Relaxed structures: Sc2NiAg

In Sc2NiAg, every Sc atom was replaced by Mg, Ti or La. Each began in the structure of Sc2NiAg, and the atoms and the lattice relaxed within its symmetry.

Sc2NiAg (P4/mmm), relaxed in BEEF-vdW (VASP):
{"group": "P4/mmm", "cell": {"a": 3.236, "c": 7.005}, "sites": [["Ag", "1d", 0.5, 0.5, 0.5], ["Ni", "1c", 0.5, 0.5, 0], ["Sc", "2g", 0, 0, 0.2193]]}

Sc2NiAg (P4/mmm), relaxed in rSCAN (VASP):
{"group": "P4/mmm", "cell": {"a": 3.207, "c": 6.897}, "sites": [["Ag", "1d", 0.5, 0.5, 0.5], ["Ni", "1c", 0.5, 0.5, 0], ["Sc", "2g", 0, 0, 0.2216]]}

Mg2NiAg (P4/mmm), relaxed in BEEF-vdW (VASP):
{"group": "P4/mmm", "cell": {"a": 3.14, "c": 6.777}, "sites": [["Ag", "1d", 0.5, 0.5, 0.5], ["Mg", "2g", 0, 0, 0.2207], ["Ni", "1c", 0.5, 0.5, 0]]}

Mg2NiAg (P4/mmm), relaxed in rSCAN (VASP):
{"group": "P4/mmm", "cell": {"a": 3.072, "c": 6.688}, "sites": [["Ag", "1d", 0.5, 0.5, 0.5], ["Mg", "2g", 0, 0, 0.2212], ["Ni", "1c", 0.5, 0.5, 0]]}

Ti2NiAg (P4/mmm), relaxed in PBEsol (our DFT code):
{"group": "P4/mmm", "cell": {"a": 2.729, "c": 7.837}, "sites": [["Ag", "1d", 0.5, 0.5, 0.5], ["Ni", "1c", 0.5, 0.5, 0], ["Ti", "2g", 0, 0, 0.2181]]}

Ti2NiAg (P4/mmm), relaxed in BEEF-vdW (VASP):
{"group": "P4/mmm", "cell": {"a": 2.797, "c": 7.926}, "sites": [["Ag", "1d", 0.5, 0.5, 0.5], ["Ni", "1c", 0.5, 0.5, 0], ["Ti", "2g", 0, 0, 0.2161]]}

Ti2NiAg (P4/mmm), relaxed in rSCAN (VASP):
{"group": "P4/mmm", "cell": {"a": 2.741, "c": 7.941}, "sites": [["Ag", "1d", 0.5, 0.5, 0.5], ["Ni", "1c", 0.5, 0.5, 0], ["Ti", "2g", 0, 0, 0.2161]]}

La2NiAg (P4/mmm), unstable to distortion according to a learned potential, relaxed in PBEsol (our DFT code):
{"group": "P4/mmm", "cell": {"a": 3.598, "c": 7.276}, "sites": [["Ag", "1d", 0.5, 0.5, 0.5], ["La", "2g", 0, 0, 0.2209], ["Ni", "1c", 0.5, 0.5, 0]]}

La2NiAg (P4/mmm), unstable to distortion according to a learned potential, relaxed in BEEF-vdW (VASP):
{"group": "P4/mmm", "cell": {"a": 3.665, "c": 7.638}, "sites": [["Ag", "1d", 0.5, 0.5, 0.5], ["La", "2g", 0, 0, 0.2225], ["Ni", "1c", 0.5, 0.5, 0]]}

La2NiAg (P4/mmm), unstable to distortion according to a learned potential, relaxed in rSCAN (VASP):
{"group": "P4/mmm", "cell": {"a": 3.628, "c": 7.496}, "sites": [["Ag", "1d", 0.5, 0.5, 0.5], ["La", "2g", 0, 0, 0.2219], ["Ni", "1c", 0.5, 0.5, 0]]}

Ti2NiAg (P4/mmm), held on the lattice of Sc2NiAg, spin-polarized, relaxed in r2SCAN (our DFT code):
{"group": "P4/mmm", "cell": {"a": 3.212, "c": 6.877}, "sites": [["Ag", "1d", 0.5, 0.5, 0.5], ["Ni", "1c", 0.5, 0.5, 0], ["Ti", "2g", 0, 0, 0.2107]]}

Ti2NiAg (P4/mmm), held on the lattice of Sc2NiAg, spin-polarized, relaxed in PBEsol (our DFT code):
{"group": "P4/mmm", "cell": {"a": 3.185, "c": 6.806}, "sites": [["Ag", "1d", 0.5, 0.5, 0.5], ["Ni", "1c", 0.5, 0.5, 0], ["Ti", "2g", 0, 0, 0.2117]]}

Ti2NiAg (P4/mmm), held on the lattice of Sc2NiAg, spin-polarized, relaxed in BEEF-vdW (VASP):
{"group": "P4/mmm", "cell": {"a": 3.235, "c": 7.006}, "sites": [["Ag", "1d", 0.5, 0.5, 0.5], ["Ni", "1c", 0.5, 0.5, 0], ["Ti", "2g", 0, 0, 0.2063]]}

Ti2NiAg (P4/mmm), held on the lattice of Sc2NiAg, spin-polarized, relaxed in rSCAN (VASP):
{"group": "P4/mmm", "cell": {"a": 3.207, "c": 6.897}, "sites": [["Ag", "1d", 0.5, 0.5, 0.5], ["Ni", "1c", 0.5, 0.5, 0], ["Ti", "2g", 0, 0, 0.2092]]}
